Relaxed structures: BaMg2N2

Hydrostatic pressure was applied to BaMg2N2. The atoms and the lattice relaxed at each pressure.

BaMg2N2 (P-3m1), relaxed in r2SCAN (VASP):
{"group": "P-3m1", "cell": {"a": 3.674, "c": 6.699}, "sites": [["Ba", "1a", 0, 0, 0], ["Mg", "2d", "1/3", "2/3", 0.3776], ["N", "2d", "1/3", "2/3", 0.7054]]}

BaMg2N2 (P-3m1), relaxed in PBEsol (VASP):
{"group": "P-3m1", "cell": {"a": 3.667, "c": 6.656}, "sites": [["Ba", "1a", 0, 0, 0], ["Mg", "2d", "1/3", "2/3", 0.3754], ["N", "2d", "1/3", "2/3", 0.7087]]}

BaMg2N2 (P-3m1), relaxed in MS-B86bl (VASP):
{"group": "P-3m1", "cell": {"a": 3.709, "c": 6.728}, "sites": [["Ba", "1a", 0, 0, 0], ["Mg", "2d", "1/3", "2/3", 0.3766], ["N", "2d", "1/3", "2/3", 0.7076]]}

BaMg2N2 (P-3m1), relaxed in LAK (VASP):
{"group": "P-3m1", "cell": {"a": 3.693, "c": 6.74}, "sites": [["Ba", "1a", 0, 0, 0], ["Mg", "2d", "1/3", "2/3", 0.3792], ["N", "2d", "1/3", "2/3", 0.7031]]}

BaMg2N2 (P-3m1), at 3 GPa, relaxed in r2SCAN (VASP):
{"group": "P-3m1", "cell": {"a": 3.632, "c": 6.647}, "sites": [["Ba", "1a", 0, 0, 0], ["Mg", "2d", "1/3", "2/3", 0.3771], ["N", "2d", "1/3", "2/3", 0.7058]]}

BaMg2N2 (P-3m1), at 3 GPa, relaxed in PBEsol (VASP):
{"group": "P-3m1", "cell": {"a": 3.626, "c": 6.602}, "sites": [["Ba", "1a", 0, 0, 0], ["Mg", "2d", "1/3", "2/3", 0.375], ["N", "2d", "1/3", "2/3", 0.7091]]}

BaMg2N2 (P-3m1), at 3 GPa, relaxed in MS-B86bl (VASP):
{"group": "P-3m1", "cell": {"a": 3.664, "c": 6.67}, "sites": [["Ba", "1a", 0, 0, 0], ["Mg", "2d", "1/3", "2/3", 0.376], ["N", "2d", "1/3", "2/3", 0.7081]]}

BaMg2N2 (P-3m1), at 6 GPa, relaxed in r2SCAN (VASP):
{"group": "P-3m1", "cell": {"a": 3.596, "c": 6.602}, "sites": [["Ba", "1a", 0, 0, 0], ["Mg", "2d", "1/3", "2/3", 0.3767], ["N", "2d", "1/3", "2/3", 0.7061]]}

BaMg2N2 (P-3m1), at 6 GPa, relaxed in PBEsol (VASP):
{"group": "P-3m1", "cell": {"a": 3.59, "c": 6.556}, "sites": [["Ba", "1a", 0, 0, 0], ["Mg", "2d", "1/3", "2/3", 0.3747], ["N", "2d", "1/3", "2/3", 0.7093]]}

BaMg2N2 (P-3m1), at 6 GPa, relaxed in MS-B86bl (VASP):
{"group": "P-3m1", "cell": {"a": 3.625, "c": 6.619}, "sites": [["Ba", "1a", 0, 0, 0], ["Mg", "2d", "1/3", "2/3", 0.3756], ["N", "2d", "1/3", "2/3", 0.7085]]}

BaMg2N2 (P-3m1), at 9 GPa, relaxed in r2SCAN (VASP):
{"group": "P-3m1", "cell": {"a": 3.564, "c": 6.56}, "sites": [["Ba", "1a", 0, 0, 0], ["Mg", "2d", "1/3", "2/3", 0.3764], ["N", "2d", "1/3", "2/3", 0.7064]]}

BaMg2N2 (P-3m1), at 9 GPa, relaxed in PBEsol (VASP):
{"group": "P-3m1", "cell": {"a": 3.558, "c": 6.514}, "sites": [["Ba", "1a", 0, 0, 0], ["Mg", "2d", "1/3", "2/3", 0.3745], ["N", "2d", "1/3", "2/3", 0.7095]]}

BaMg2N2 (P-3m1), at 9 GPa, relaxed in MS-B86bl (VASP):
{"group": "P-3m1", "cell": {"a": 3.591, "c": 6.574}, "sites": [["Ba", "1a", 0, 0, 0], ["Mg", "2d", "1/3", "2/3", 0.3752], ["N", "2d", "1/3", "2/3", 0.7087]]}

BaMg2N2 (P-3m1), at 12 GPa, relaxed in r2SCAN (VASP):
{"group": "P-3m1", "cell": {"a": 3.535, "c": 6.523}, "sites": [["Ba", "1a", 0, 0, 0], ["Mg", "2d", "1/3", "2/3", 0.3762], ["N", "2d", "1/3", "2/3", 0.7066]]}

BaMg2N2 (P-3m1), at 12 GPa, relaxed in PBEsol (VASP):
{"group": "P-3m1", "cell": {"a": 3.528, "c": 6.475}, "sites": [["Ba", "1a", 0, 0, 0], ["Mg", "2d", "1/3", "2/3", 0.3743], ["N", "2d", "1/3", "2/3", 0.7097]]}

BaMg2N2 (P-3m1), at 12 GPa, relaxed in MS-B86bl (VASP):
{"group": "P-3m1", "cell": {"a": 3.56, "c": 6.533}, "sites": [["Ba", "1a", 0, 0, 0], ["Mg", "2d", "1/3", "2/3", 0.375], ["N", "2d", "1/3", "2/3", 0.7089]]}

BaMg2N2 (P-3m1), at 12 GPa, relaxed in LAK (VASP):
{"group": "P-3m1", "cell": {"a": 3.55, "c": 6.565}, "sites": [["Ba", "1a", 0, 0, 0], ["Mg", "2d", "1/3", "2/3", 0.3776], ["N", "2d", "1/3", "2/3", 0.7044]]}
